Relaxed structures: LiTaCoGa

In LiTaCoGa, one Ta atom in 8 was replaced by Nb, Mo or Hf. All runs used one cell of 32 atoms, in which the atoms and the lattice relaxed.

LiTaCoGa (F-43m), relaxed in HSE06:
{"group": "F-43m", "cell": {"a": 5.857}, "sites": [["Co", "4b", 0, 0, 0.5], ["Ga", "4c", 0.25, 0.25, 0.25], ["Li", "4a", 0, 0, 0], ["Ta", "4d", 0.25, 0.25, 0.75]]}

LiTaCoGa (F-43m), relaxed in HSE12:
{"group": "F-43m", "cell": {"a": 5.844}, "sites": [["Co", "4b", 0, 0, 0.5], ["Ga", "4c", 0.25, 0.25, 0.25], ["Li", "4a", 0, 0, 0], ["Ta", "4d", 0.25, 0.25, 0.75]]}

Nb substituting for Ta in LiTaCoGa (F-43m), 1 in 8, relaxed in r2SCAN:
{"group": "F-43m", "cell": {"a": 11.745}, "sites": [["Co", "16e", 0.1248, 0.1248, 0.8752], ["Co", "16e", 0.125, 0.125, 0.375], ["Ga", "4a", 0, 0, 0], ["Ga", "4b", 0, 0, 0.5], ["Ga", "24g", 0.0004, 0.25, 0.25], ["Li", "16e", 0.1249, 0.1249, 0.1249], ["Li", "16e", 0.1255, 0.1255, 0.6255], ["Nb", "4d", 0.25, 0.25, 0.75], ["Ta", "4c", 0.25, 0.25, 0.25], ["Ta", "24f", 0, 0, 0.2501]]}

Nb substituting for Ta in LiTaCoGa (F-43m), 1 in 8, relaxed in PBEsol:
{"group": "F-43m", "cell": {"a": 11.702}, "sites": [["Co", "16e", 0.1248, 0.1248, 0.8752], ["Co", "16e", 0.125, 0.125, 0.375], ["Ga", "4a", 0, 0, 0], ["Ga", "4b", 0, 0, 0.5], ["Ga", "24g", 0.0003, 0.25, 0.25], ["Li", "16e", 0.1249, 0.1249, 0.1249], ["Li", "16e", 0.1254, 0.1254, 0.6254], ["Nb", "4d", 0.25, 0.25, 0.75], ["Ta", "4c", 0.25, 0.25, 0.25], ["Ta", "24f", 0, 0, 0.2501]]}

Nb substituting for Ta in LiTaCoGa (F-43m), 1 in 8, relaxed in HSE06:
{"group": "F-43m", "cell": {"a": 11.716}, "sites": [["Co", "16e", 0.1249, 0.1249, 0.8751], ["Co", "16e", 0.125, 0.125, 0.375], ["Ga", "4a", 0, 0, 0], ["Ga", "4b", 0, 0, 0.5], ["Ga", "24g", 0.0003, 0.25, 0.25], ["Li", "16e", 0.1249, 0.1249, 0.1249], ["Li", "16e", 0.1256, 0.1256, 0.6256], ["Nb", "4d", 0.25, 0.25, 0.75], ["Ta", "4c", 0.25, 0.25, 0.25], ["Ta", "24f", 0, 0, 0.2501]]}

Nb substituting for Ta in LiTaCoGa (F-43m), 1 in 8, relaxed in HSE12:
{"group": "F-43m", "cell": {"a": 11.689}, "sites": [["Co", "16e", 0.1249, 0.1249, 0.8751], ["Co", "16e", 0.125, 0.125, 0.375], ["Ga", "4a", 0, 0, 0], ["Ga", "4b", 0, 0, 0.5], ["Ga", "24g", 0.0003, 0.25, 0.25], ["Li", "16e", 0.1249, 0.1249, 0.1249], ["Li", "16e", 0.1256, 0.1256, 0.6256], ["Nb", "4d", 0.25, 0.25, 0.75], ["Ta", "4c", 0.25, 0.25, 0.25], ["Ta", "24f", 0, 0, 0.2501]]}

Mo substituting for Ta in LiTaCoGa (F-43m), 1 in 8, spin-polarized, relaxed in r2SCAN:
{"group": "F-43m", "cell": {"a": 11.732}, "sites": [["Co", "16e", 0.1251, 0.1251, 0.3749], ["Co", "16e", 0.1253, 0.1253, 0.8747], ["Ga", "4a", 0, 0, 0], ["Ga", "4b", 0, 0, 0.5], ["Ga", "24g", 0.0005, 0.25, 0.75], ["Li", "16e", 0.1251, 0.1251, 0.1251], ["Li", "16e", 0.127, 0.127, 0.627], ["Mo", "4d", 0.25, 0.25, 0.75], ["Ta", "4c", 0.25, 0.25, 0.25], ["Ta", "24f", 0, 0, 0.2505]]}

Mo substituting for Ta in LiTaCoGa (F-43m), 1 in 8, spin-polarized, relaxed in PBEsol:
{"group": "F-43m", "cell": {"a": 11.689}, "sites": [["Co", "16e", 0.1251, 0.1251, 0.3749], ["Co", "16e", 0.1257, 0.1257, 0.8743], ["Ga", "4a", 0, 0, 0], ["Ga", "4b", 0, 0, 0.5], ["Ga", "24g", 0.0004, 0.25, 0.75], ["Li", "16e", 0.1252, 0.1252, 0.1252], ["Li", "16e", 0.1267, 0.1267, 0.6267], ["Mo", "4d", 0.25, 0.25, 0.75], ["Ta", "4c", 0.25, 0.25, 0.25], ["Ta", "24f", 0, 0, 0.2503]]}

Hf substituting for Ta in LiTaCoGa (F-43m), 1 in 8, relaxed in r2SCAN:
{"group": "F-43m", "cell": {"a": 11.778}, "sites": [["Co", "16e", 0.1221, 0.1221, 0.8779], ["Co", "16e", 0.1251, 0.1251, 0.3749], ["Ga", "4a", 0, 0, 0], ["Ga", "4b", 0, 0, 0.5], ["Ga", "24g", 0.0007, 0.25, 0.25], ["Hf", "4d", 0.25, 0.25, 0.75], ["Li", "16e", 0.1239, 0.1239, 0.6239], ["Li", "16e", 0.1248, 0.1248, 0.1248], ["Ta", "4c", 0.25, 0.25, 0.25], ["Ta", "24f", 0, 0, 0.2495]]}

Hf substituting for Ta in LiTaCoGa (F-43m), 1 in 8, relaxed in PBEsol:
{"group": "F-43m", "cell": {"a": 11.735}, "sites": [["Co", "16e", 0.1222, 0.1222, 0.8778], ["Co", "16e", 0.1251, 0.1251, 0.3749], ["Ga", "4a", 0, 0, 0], ["Ga", "4b", 0, 0, 0.5], ["Ga", "24g", 0.0007, 0.25, 0.25], ["Hf", "4d", 0.25, 0.25, 0.75], ["Li", "16e", 0.1241, 0.1241, 0.6241], ["Li", "16e", 0.1248, 0.1248, 0.1248], ["Ta", "4c", 0.25, 0.25, 0.25], ["Ta", "24f", 0, 0, 0.2496]]}
